Relaxed structures: BiTe

Biaxial strain was applied to BiTe in the (0001) plane. Positive strain is tensile. The atoms and the rest of the lattice relaxed, so that the only stress is the imposed one.

BiTe (P-3m1), +0.8% biaxial strain in the (0001) plane, relaxed in PBE+D3(BJ) (VASP):
{"group": "P-3m1", "cell": {"a": 4.462, "c": 23.585}, "sites": [["Bi", "2c", 0, 0, 0.124], ["Bi", "2d", "1/3", "2/3", 0.2918], ["Bi", "2d", "1/3", "2/3", 0.5354], ["Te", "2c", 0, 0, 0.3643], ["Te", "2d", "1/3", "2/3", 0.0522], ["Te", "2d", "1/3", "2/3", 0.7915]]}

BiTe (P-3m1), +1.6% biaxial strain in the (0001) plane, relaxed in PBE+D3(BJ) (VASP):
{"group": "P-3m1", "cell": {"a": 4.498, "c": 23.371}, "sites": [["Bi", "2c", 0, 0, 0.1238], ["Bi", "2d", "1/3", "2/3", 0.2917], ["Bi", "2d", "1/3", "2/3", 0.5354], ["Te", "2c", 0, 0, 0.3641], ["Te", "2d", "1/3", "2/3", 0.0522], ["Te", "2d", "1/3", "2/3", 0.7916]]}

BiTe (P-3m1), +2.4% biaxial strain in the (0001) plane, relaxed in PBE+D3(BJ) (VASP):
{"group": "P-3m1", "cell": {"a": 4.533, "c": 23.156}, "sites": [["Bi", "2c", 0, 0, 0.1237], ["Bi", "2d", "1/3", "2/3", 0.2917], ["Bi", "2d", "1/3", "2/3", 0.5353], ["Te", "2c", 0, 0, 0.364], ["Te", "2d", "1/3", "2/3", 0.0522], ["Te", "2d", "1/3", "2/3", 0.7916]]}

BiTe (P-3m1), +2.4% biaxial strain in the (0001) plane, other dimensions held, relaxed in PBE+D3(BJ) (VASP):
{"group": "P-3m1", "cell": {"a": 4.533, "c": 23.801}, "sites": [["Bi", "2c", 0, 0, 0.1247], ["Bi", "2d", "1/3", "2/3", 0.2912], ["Bi", "2d", "1/3", "2/3", 0.5346], ["Te", "2c", 0, 0, 0.3623], ["Te", "2d", "1/3", "2/3", 0.0545], ["Te", "2d", "1/3", "2/3", 0.7913]]}
